Monoclinic Cs2LaYO4 from first principles

This crystal was derived from K2LaYO4 (P2/m) by replacing K by Cs.

Method
Structure relaxed by HSE06 in the program VASP. Relaxed separately: r2SCAN (VASP), the machine-learned potential SevenNet-0+D3(BJ) and SCAN+rVV10 (VASP).

Computing times, on virtual CPUs of a shared Intel Xeon server
Method | k-points | One run
HSE06 (VASP) | 2×4×2 | 4.3 min on 16 CPUs
r2SCAN (VASP) | 5×8×5 | 7.1 min on 2 CPUs
SCAN+rVV10 (VASP) | 5×8×5 | 3.1 min on 4 CPUs
revTPSS (VASP) | 5×8×5 | 2.7 min on 8 CPUs
SCAN0 (VASP) | 3×4×3 | 6.5 min on 16 CPUs
HSE06+BSE (VASP) | 4×7×4 | 20 min on 16 CPUs
SevenNet-0+D3(BJ) | n/a | under 1 s on 1 CPU
One run is the wall time to compute the 8-atom cell from scratch, at fixed geometry with those k-points, plus any analysis of its bands, orbitals and charges, which differs between methods. Semilocal runs correct the energies, forces and stresses of HSE06 (VASP) for a coarse k-mesh, and a single run's time leaves them out. The time of a method with +BSE in its name includes its semilocal bands and screening, but not the run whose gap it borrows.

Optical values are for the mean permittivity over polarisations, from direct transitions, broadened by 0.1 eV or more, and lack excitons, local fields and phonons. They have a k-mesh of their own (8×12×8), which can leave them a few per cent off. For HSE06 they come from its own bands, often on a coarser mesh. The onset of absorption is not the band gap. In tests on known crystals, it was typically 23% too low in PBEsol and 8% too low in r2SCAN, but 9% too high with the hybrid HSE06. In tests on transparent crystals, the index at 589 nm was typically 11% too high in PBEsol and 6% too high in r2SCAN, and 3 or 4% off with the hybrid HSE06. In tests on known crystals, the index and extinction at 193 nm were typically 0.1 off, and at times 0.6. A method whose gap is too narrow can find absorption in a crystal that is really transparent at that wavelength. SCAN+rVV10 is the meta-GGA SCAN with nonlocal correlation for dispersion forces. SCAN+rVV10 typically makes a semiconductor's gap 0.8 eV too narrow. The HSE06 k-mesh is coarse, which can put its gap about 0.1 eV off.

Structure
The crystal is monoclinic (P2/m). Its primitive cell in POSCAR format:
Cs2LaYO4
1.0
6.3122 0 -0.0019
0 3.6425 0
-2.105 0 6.8682
O Cs Y La
4 2 1 1
Direct
0.2366 0 0.6667
0.7634 0 0.3333
0.2893 0.5 0.3334
0.7107 0.5 0.6666
0 0 0
0.5 0.5 0
0.5 0 0.5
0 0.5 0.5

Cs has 6 O at 3.06 to 3.17 Å; La has 6 O at 2.44 to 2.46 Å; Y has 6 O at 2.32 to 2.36 Å.

Properties
Property | HSE06 | r2SCAN | SevenNet-0+D3(BJ) | SCAN+rVV10
Band gap (eV) | 3.64 | 2.70 | n/a | 2.66
Formation energy (eV/atom) | −2.697 | −2.882 | −2.728 | −2.970
Volume per atom (Å³) | 19.74 | 19.86 | 19.66 | 19.55
Onset of strong absorption (10 per μm), in eV | 6.05 | 5.12 | n/a | 5.09
Reflectance at 589 nm (%) | 9.7 | 11.4 | n/a | 11.6
Refractive index at 589 nm | 1.90 | 2.02 | n/a | 2.03
Extinction coefficient at 193 nm | 0.23 | 0.83 | n/a | 0.75
Bulk modulus (GPa) | n/a | n/a | 75 | n/a

In HSE06 the gap is direct; the valence edge is mainly O p; the conduction edge is mainly Cs d and La d. SCAN0 typically makes a semiconductor's gap 0.7 eV too wide. The hybrid SCAN0 in the program VASP disagrees on the band gap, giving 4.63 eV. Excitons were added by the Bethe-Salpeter equation (HSE06+BSE, in VASP), on r2SCAN bands moved rigidly to the gap of HSE06. The equation's k-mesh and limited bands can put its refractive index 5% off, or 10% near the absorption edge. HSE06's gap is often 1 to 3 eV too narrow in a wide-gap crystal, and about 1 eV in a thin film, which puts the excitons too low by as much, and an index up to 15% too high. In HSE06+BSE, the mean refractive index at 589 nm is 2.02.

Stability
At 0 K, SevenNet-0+D3(BJ) finds no imaginary vibration in a supercell of 32 atoms.